Crystal record: TaW3N4 (P-3m1)

TaW3N4 was modelled from TaMo3N4 (P-3m1; itself made from MoN by substitution) by replacing Mo by W.

We optimised the atoms and lattice with plane-wave PBE in ABINIT, keeping the symmetry. For comparison we relaxed it with the machine-learned potential PET-OMat-S.

Computing times, on virtual CPUs of a shared server
Method | k-points | One run
PBE (ABINIT) | 14×14×3 | 2.6 min on 12 CPUs
r2SCAN (GPAW) | 14×14×3 | not given
PET-OMat-S | n/a | under 1 s on 1 CPU
One run is the wall time to compute the 8-atom cell from scratch, at fixed geometry with those k-points, plus any analysis of its bands, orbitals and charges, which differs between methods.

The density of states is a broadened average over interpolated bands, and can be 20% or more from the value at the Fermi level itself.

{"space_group": "P-3m1 (No. 164)", "abc_angstrom": [2.869, 2.869, 11.691], "angles": [90, 90, 120], "sites": [["N", "2d", 0.6667, 0.3333, 0.366], ["N", "2d", 0.6667, 0.3333, 0.1296], ["W", "2c", 0, 0, 0.2481], ["W", "1a", 0, 0, 0], ["Ta", "1b", 0, 0, 0.5]]}

At 0 K, PET-OMat-S finds no imaginary vibration in a supercell of 32 atoms.

Formation energy (eV/atom): PBE gives −0.403, PET-OMat-S gives −0.478
Volume per atom (Å³): PBE gives 10.41, PET-OMat-S gives 10.48
Bulk modulus (GPa): PET-OMat-S gives 353
Density of states at E_F (states/eV per atom): PBE gives 0.30

It has no band gap in PBE, and the states at the Fermi level are mainly W d and Ta d.